Computed properties of Ag3BiTe4 (I-42m)

This crystal was derived from Ag3BiSe4 (I-42m) by replacing Se by Te.

The geometry is from r2SCAN (our DFT code, 500 eV cutoff) under symmetry constraints. Values from the hybrid HSE06 (our DFT code), PBEsol (our DFT code) and r2SCAN+SOC (our DFT code) follow a separate relaxation.

Computing times, on virtual CPUs of a shared AMD EPYC server
Method | k-points | One run
r2SCAN (our DFT code) | 8×8×8 | 2.8 min on 1 CPU
PBEsol (our DFT code) | 8×8×8 | 1.8 min on 1 CPU
r2SCAN+SOC (our DFT code) | 8×8×8 | 1.9 min on 4 CPUs
TM (VASP) | 8×8×8 | not given
HSE06 (our DFT code) | 7×7×7 | 71 s on 16 CPUs
One run is the wall time to compute the 8-atom cell from scratch, at fixed geometry with those k-points, plus any analysis of its bands, orbitals and charges, which differs between methods.

HSE06 tends to make a metal's bands too wide and its moments too large, so a GGA is often nearer to measurement. The density of states is a broadened average over interpolated bands, and can be 20% or more from the value at the Fermi level itself.

Tetragonal, I-42m (No. 121), with a = 6.495 Å, c = 12.882 Å
Te 8i (0.262, 0.262, 0.3682)
Ag 2a (0, 0, 0), 4d (0, 1/2, 1/4)
Bi 2b (0, 0, 1/2)

Property | Method and value
Formation energy (eV/atom) | r2SCAN gives −0.044, HSE06 gives −0.080, PBEsol gives 0.031, r2SCAN+SOC gives −0.035
Volume per atom (Å³) | r2SCAN gives 33.96, HSE06 gives 34.15, PBEsol gives 32.69, r2SCAN+SOC gives 34.11
Bulk modulus (GPa) | PBEsol gives 47
Density of states at E_F (states/eV per atom) | r2SCAN gives 0.55, HSE06 gives 0.21, PBEsol gives 0.58, r2SCAN+SOC gives 0.48
Shear modulus (GPa) | PBEsol gives 9
Debye temperature from elasticity (K) | PBEsol gives 122
Highest phonon at Γ (cm⁻¹) | r2SCAN gives 139, HSE06 gives 148, PBEsol gives 148

It has no band gap in r2SCAN, and the states at the Fermi level are mainly Te p. It has none in HSE06 either.

At 0 K, r2SCAN finds no imaginary vibration at the zone centre.